Computed properties of La4Pt4Sb3As (Imm2)

This crystal was derived from LaPtAs (P63/mmc) by replacing 75% of the As by Sb in an ordered pattern.

The geometry is from r2SCAN (500 eV cutoff) under symmetry constraints. Values from PBEsol and the machine-learned potential MACE-MPA-0 follow a separate relaxation.

Computing times, on virtual CPUs of a shared AMD EPYC server
Method | k-points | One run
r2SCAN | 7×7×7 | 3.2 min on 2 CPUs
PBEsol | 7×7×7 | 3.8 min on 1 CPU
HSE06 | 7×7×7 | 1.7 min on 16 CPUs
MACE-MPA-0 | n/a | under 1 s on 1 CPU
One run is the wall time to compute the 12-atom cell from scratch, at fixed geometry with those k-points, plus any analysis of its bands, orbitals and charges, which differs between methods.

Formation energy (eV/atom): r2SCAN gives −1.362, PBEsol gives −1.190, MACE-MPA-0 gives −1.217
Volume per atom (Å³): r2SCAN gives 24.81, PBEsol gives 23.92, MACE-MPA-0 gives 25.33

It has no band gap in r2SCAN. It has none in HSE06 either.

At 0 K, r2SCAN finds it unstable, with imaginary vibration at the zone centre (down to 36i cm⁻¹).

The crystal is orthorhombic, Imm2 (No. 44), with a = 4.522 Å, b = 16.697 Å, c = 7.887 Å. Its sites are Sb 4d (0, 0.2539, 0.668), 2a (0, 0, 0.334); As 2b (0, 1/2, 0.329); La 4d (0, 0.1204, 0.991), 4d (0, 0.3755, 0.010); Pt 2b (1/2, 0, 0.150), 2a (0, 0, 0.677), 4d (0, 0.2491, 0.336).